Relaxed structures: Ta4CN

One point defect at a time was put into Ta4CN: C vacancy; N-on-C antisite; Ta vacancy (next to 2 C and 1 N). The perfect cell has 36 atoms. Its lattice was held, and the atoms relaxed.

Ta4CN (C2/m), relaxed in PBEsol:
{"group": "C2/m", "cell": {"a": 11.096, "b": 3.09, "c": 5.351, "beta": 118.8}, "sites": [["C", "2a", 0, 0, 0], ["N", "2d", 0, 0.5, 0.5], ["Ta", "4i", 0.1259, 0.5, 0.9587], ["Ta", "4i", 0.1266, 0, 0.4586]]}

A neutral C vacancy in Ta4CN (C2/m), 36-atom cell, relaxed in r2SCAN:
{"group": "C2/m", "cell": {"a": 11.161, "b": 9.296, "c": 10.735, "beta": 118.7}, "sites": [["C", "2c", 0, 0, 0.5], ["C", "4g", 0, 0.3333, 0], ["C", "4h", 0, 0.3331, 0.5], ["N", "4i", 0.0013, 0.5, 0.2508], ["N", "8j", 0.0008, 0.1663, 0.2503], ["Ta", "4i", 0.1258, 0.5, 0.9788], ["Ta", "4i", 0.1274, 0, 0.732], ["Ta", "4i", 0.1274, 0.5, 0.4805], ["Ta", "4i", 0.1293, 0, 0.2291], ["Ta", "8j", 0.1266, 0.1663, 0.4797], ["Ta", "8j", 0.1272, 0.3335, 0.7286], ["Ta", "8j", 0.1274, 0.1676, 0.9792], ["Ta", "8j", 0.1278, 0.3313, 0.2283]]}

A neutral C vacancy in Ta4CN (C2/m), 36-atom cell, relaxed in PBEsol:
{"group": "C2/m", "cell": {"a": 11.096, "b": 9.269, "c": 10.701, "beta": 118.8}, "sites": [["C", "2c", 0, 0, 0.5], ["C", "4g", 0, 0.3328, 0], ["C", "4h", 0, 0.3333, 0.5], ["N", "4i", 0.0015, 0.5, 0.2507], ["N", "8j", 0.0009, 0.166, 0.2499], ["Ta", "4i", 0.1255, 0.5, 0.979], ["Ta", "4i", 0.126, 0, 0.7317], ["Ta", "4i", 0.1271, 0.5, 0.4808], ["Ta", "4i", 0.1292, 0, 0.2295], ["Ta", "8j", 0.1259, 0.3335, 0.7287], ["Ta", "8j", 0.1261, 0.1664, 0.4796], ["Ta", "8j", 0.1269, 0.3314, 0.2283], ["Ta", "8j", 0.1276, 0.1678, 0.9793]]}

A neutral N-on-C antisite in Ta4CN (C2/m), 36-atom cell, relaxed in r2SCAN:
{"group": "C2/m", "cell": {"a": 11.161, "b": 9.296, "c": 10.735, "beta": 118.7}, "sites": [["C", "2c", 0, 0, 0.5], ["C", "4g", 0, 0.3331, 0], ["C", "4h", 0, 0.3335, 0.5], ["N", "2a", 0, 0, 0], ["N", "4i", 0.0003, 0.5, 0.7501], ["N", "8j", 0.0001, 0.1667, 0.7501], ["Ta", "4i", 0.1261, 0.5, 0.9794], ["Ta", "4i", 0.1265, 0.5, 0.4798], ["Ta", "4i", 0.1277, 0, 0.7292], ["Ta", "4i", 0.1285, 0, 0.2293], ["Ta", "8j", 0.126, 0.1666, 0.4788], ["Ta", "8j", 0.1267, 0.167, 0.9796], ["Ta", "8j", 0.1277, 0.3333, 0.2293], ["Ta", "8j", 0.1282, 0.3332, 0.7297]]}

A neutral N-on-C antisite in Ta4CN (C2/m), 36-atom cell, relaxed in PBEsol:
{"group": "C2/m", "cell": {"a": 11.096, "b": 9.269, "c": 10.701, "beta": 118.8}, "sites": [["C", "2c", 0, 0, 0.5], ["C", "4g", 0, 0.3333, 0], ["C", "4h", 0, 0.3335, 0.5], ["N", "2a", 0, 0, 0], ["N", "4i", 0.0003, 0.5, 0.75], ["N", "8j", 0.0002, 0.1669, 0.7498], ["Ta", "4i", 0.126, 0.5, 0.9796], ["Ta", "4i", 0.1262, 0.5, 0.4798], ["Ta", "4i", 0.1264, 0, 0.2289], ["Ta", "4i", 0.1264, 0, 0.7291], ["Ta", "8j", 0.1257, 0.1666, 0.479], ["Ta", "8j", 0.1258, 0.1667, 0.9794], ["Ta", "8j", 0.1264, 0.3334, 0.2293], ["Ta", "8j", 0.127, 0.3332, 0.7297]]}

A neutral Ta vacancy (next to 2 C and 1 N) in Ta4CN (C2/m), 36-atom cell, relaxed in r2SCAN:
35
Lattice="2.9983 4.6481 4.7067 -2.9983 4.6481 -4.7067 -8.1699 4.6481 4.7008" pbc="T T T"
N -4.315 6.212 -2.359
Ta -6.238 6.203 -1.388
Ta -3.602 7.738 -0.98
Ta -3.663 4.648 -0.911
C 0.018 3.043 0.035
C 0.018 6.253 0.035
C -5.591 7.749 -0.008
Ta -1.922 3.118 0.9
Ta -1.922 6.178 0.9
Ta -7.553 7.789 0.995
Ta -1.944 9.296 0.962
Ta 0.624 4.648 1.306
Ta -4.878 9.296 1.341
Ta 0.678 1.507 1.431
Ta -4.954 6.212 1.4
Ta 0.678 7.789 1.431
N -1.294 4.648 2.332
N -6.89 6.198 2.349
N -1.317 7.732 2.348
N -6.812 9.296 2.319
Ta -3.233 4.648 3.301
Ta -8.817 6.228 3.334
Ta -3.239 7.741 3.319
Ta -8.817 12.364 3.334
Ta -0.604 6.206 3.727
Ta -6.269 7.793 3.724
Ta -6.269 10.799 3.724
Ta -6.216 4.648 3.776
C -2.593 6.195 4.699
C -2.6 9.296 4.71
Ta -4.555 6.155 5.701
Ta -4.544 9.296 5.659
Ta -1.956 7.732 6.106
N -3.892 7.746 7.056
C -5.174 9.296 9.394

A neutral Ta vacancy (next to 2 C and 1 N) in Ta4CN (C2/m), 36-atom cell, relaxed in PBEsol:
35
Lattice="2.9734 4.6346 4.684 -2.9734 4.6346 -4.684 -8.1275 4.6346 4.6943" pbc="T T T"
N -4.281 6.195 -2.344
Ta -6.194 6.184 -1.369
Ta -3.59 7.718 -0.978
Ta -3.645 4.635 -0.913
C 0.014 3.04 0.028
C 0.014 6.229 0.028
C -5.557 7.727 0.002
Ta -1.908 3.102 0.916
Ta -1.908 6.167 0.916
Ta -7.498 7.765 1.005
Ta -1.928 9.269 0.973
Ta 0.616 4.635 1.301
Ta -4.854 9.269 1.344
Ta 0.667 1.506 1.416
Ta -4.927 6.194 1.4
Ta 0.667 7.763 1.416
N -1.288 4.635 2.323
N -1.308 7.709 2.34
N -6.786 9.269 2.323
N -6.851 6.181 2.352
Ta -3.215 4.635 3.296
Ta -8.769 6.205 3.333
Ta -3.221 7.72 3.315
Ta -8.769 12.333 3.333
Ta -0.616 6.186 3.706
Ta -6.238 7.769 3.713
Ta -6.238 10.769 3.713
Ta -6.187 4.635 3.759
C -2.583 6.177 4.686
C -2.587 9.269 4.698
Ta -4.525 6.139 5.689
Ta -4.515 9.269 5.653
Ta -1.953 7.71 6.084
N -3.878 7.722 7.036
C -5.158 9.269 9.364
